Crystal record: ScPt2Si2 (P4/nmm)

The starting structure is a calculated one from the Alexandria database (agm002240613).

How was it computed?
Structure relaxed by r2SCAN in our DFT code. Also run on that structure: the hybrid HSE06 (our DFT code). Relaxed separately: PBEsol (our DFT code) and the machine-learned potential PET-OMat-S.

Computing times, on virtual CPUs of a shared AMD EPYC server
Method | k-points | One run
r2SCAN (our DFT code) | 8×8×3 | 36 s on 1 CPU
r2SCAN (VASP) | 8×8×3 | not given
PBEsol (our DFT code) | 8×8×3 | 22 s on 1 CPU
MS0 (VASP) | 8×8×3 | not given
r2SCAN+SOC (our DFT code) | 8×8×3 | 78 s on 2 CPUs
HSE06 (our DFT code) | 8×8×3 | 60 s on 4 CPUs
PET-OMat-S | n/a | under 1 s on 1 CPU
One run is the wall time to compute the 10-atom cell from scratch, at fixed geometry with those k-points, plus any analysis of its bands, orbitals and charges, which differs between methods.

HSE06 tends to make a metal's bands too wide and its moments too large, so a GGA is often nearer to measurement. The density of states is a broadened average over interpolated bands, and can be 20% or more from the value at the Fermi level itself.

Where are the atoms?
{"space_group": "P4/nmm (No. 129, origin choice 1)", "abc_angstrom": [3.914, 3.914, 10.536], "angles": [90, 90, 90], "sites": [["Si", "2b", 0, 0, 0.5], ["Si", "2c", 0, 0.5, 0.1432], ["Sc", "2c", 0.5, 0, 0.2355], ["Pt", "2a", 0, 0, 0], ["Pt", "2c", 0, 0.5, 0.3642]]}

What is known of its stability?
At 0 K, PBEsol finds no imaginary vibration at the zone centre.

What does the calculation predict?
Property | r2SCAN | HSE06 | PBEsol | PET-OMat-S
Formation energy (eV/atom) | −1.029 | n/a | −1.017 | −0.964
Volume per atom (Å³) | 16.14 | n/a | 15.94 | 16.45
Bulk modulus (GPa) | n/a | n/a | 176 | 157
Density of states at E_F (states/eV per atom) | 0.47 | 0.38 | 0.44 | n/a
Shear modulus (GPa) | n/a | n/a | 57 | 41
Debye temperature from elasticity (K) | n/a | n/a | 313 | 267
Highest phonon at Γ (cm⁻¹) | n/a | n/a | 460 | 444

It has no band gap in r2SCAN, and the states at the Fermi level are mainly Sc d and Pt d. It has none in HSE06 either.